Relaxed structures: In4AlN5

In In4AlN5, one N atom in 15 (site 5 of 5) was replaced by O or Se. All runs used one cell of 30 atoms, in which the atoms and the lattice relaxed.

O substituting for N (site 5 of 5) in In4AlN5 (R3m), 1 in 15, relaxed in r2SCAN (VASP):
30
Lattice="5.178 -2.9895 -0.0007 5.1775 2.9886 -0.0003 -1.7274 0.9973 14.2373" pbc="T T T"
N 1.726 -0.997 0.636
N 5.178 -0.997 0.636
O 3.452 1.992 0.632
In 1.726 -0.996 2.808
In 5.178 -0.997 2.808
In 3.452 1.992 2.872
N 3.452 -1.989 3.58
N 1.722 0.994 3.58
N 5.181 0.994 3.58
In 3.452 -1.989 5.755
In 1.722 0.995 5.755
In 5.18 0.995 5.755
N 3.451 0.002 6.534
N 6.905 -0.001 6.533
N 5.175 2.988 6.534
In -0.001 0 8.685
In 3.451 0 8.685
In 6.903 0 8.683
N 1.725 -0.995 9.478
N 5.176 -0.997 9.478
N 3.451 1.993 9.479
Al 5.183 -0.992 11.33
Al 3.444 1.997 11.331
Al 6.902 1.986 11.33
N 1.724 1.007 11.87
N 5.186 0.991 11.87
N 8.619 0.991 11.869
In 3.487 -1.971 14.046
In 1.725 0.955 14.046
In 5.14 1.018 14.046

O substituting for N (site 5 of 5) in In4AlN5 (R3m), 1 in 15, relaxed in PBEsol (VASP):
30
Lattice="5.1675 -2.9835 -0.0009 5.1669 2.9824 -0.0004 -1.7243 0.9955 14.1935" pbc="T T T"
N 1.722 -0.994 0.635
N 5.167 -0.995 0.635
O 3.444 1.988 0.634
In 1.723 -0.994 2.799
In 5.167 -0.995 2.799
In 3.445 1.988 2.866
N 3.445 -1.984 3.568
N 1.718 0.992 3.569
N 5.171 0.991 3.568
In 3.445 -1.985 5.736
In 1.719 0.993 5.737
In 5.169 0.992 5.736
N 3.444 0.002 6.51
N 6.891 -0.001 6.51
N 5.164 2.982 6.51
In -0.001 0.001 8.656
In 3.444 0.001 8.656
In 6.889 0 8.655
N 1.721 -0.993 9.443
N 5.165 -0.994 9.442
N 3.444 1.989 9.443
Al 5.171 -0.991 11.302
Al 3.438 1.992 11.303
Al 6.888 1.983 11.302
N 1.72 1.005 11.835
N 5.174 0.99 11.835
N 8.602 0.99 11.834
In 3.48 -1.967 14.004
In 1.721 0.953 14.004
In 5.128 1.016 14.004

Se substituting for N (site 5 of 5) in In4AlN5 (R3m), 1 in 15, relaxed in r2SCAN (VASP):
30
Lattice="5.247 -3.0293 -0.0015 5.2457 3.0271 -0.0007 -1.752 1.0115 14.4795" pbc="T T T"
N 1.75 -1.01 0.649
N 5.247 -1.011 0.648
Se 3.499 2.017 0.731
In 1.748 -1.01 2.877
In 5.246 -1.01 2.876
In 3.496 2.019 3.34
N 3.498 -1.952 3.726
N 1.69 0.976 3.727
N 5.302 0.976 3.727
In 3.498 -1.981 5.918
In 1.715 0.989 5.918
In 5.275 0.991 5.918
N 3.496 0.024 6.672
N 7.014 -0.013 6.66
N 5.224 3.016 6.672
In 3.495 0.005 8.828
In 6.997 -0.003 8.812
In 5.239 3.026 8.828
N 5.251 -1.005 9.591
N 3.488 2.023 9.601
N 6.992 2.011 9.591
Al 5.244 -1.008 11.441
Al 3.493 2.02 11.447
Al 6.992 2.018 11.441
N 3.519 -2.004 11.982
N 1.745 0.983 11.982
N 5.22 1.023 11.982
In 3.763 -1.864 14.145
In 1.746 0.701 14.145
In 4.978 1.163 14.145

Se substituting for N (site 5 of 5) in In4AlN5 (R3m), 1 in 15, relaxed in PBEsol (VASP):
30
Lattice="5.2349 -3.0224 -0.002 5.2334 3.0197 -0.001 -1.7492 1.0099 14.4296" pbc="T T T"
N 1.746 -1.008 0.652
N 5.235 -1.009 0.651
Se 3.491 2.012 0.73
In 1.744 -1.007 2.867
In 5.234 -1.007 2.866
In 3.487 2.014 3.328
N 3.489 -1.946 3.711
N 1.685 0.973 3.712
N 5.29 0.973 3.712
In 3.49 -1.976 5.896
In 1.711 0.987 5.897
In 5.263 0.989 5.896
N 3.487 0.025 6.645
N 6.998 -0.013 6.631
N 5.21 3.009 6.645
In 3.486 0.006 8.796
In 6.98 -0.002 8.777
In 5.226 3.019 8.796
N 5.238 -1.002 9.551
N 3.478 2.019 9.561
N 6.975 2.006 9.551
Al 5.234 -1.004 11.41
Al 3.482 2.017 11.416
Al 6.974 2.011 11.41
N 3.509 -1.999 11.941
N 1.74 0.983 11.942
N 5.208 1.02 11.941
In 3.755 -1.858 14.096
In 1.741 0.699 14.097
In 4.964 1.161 14.097
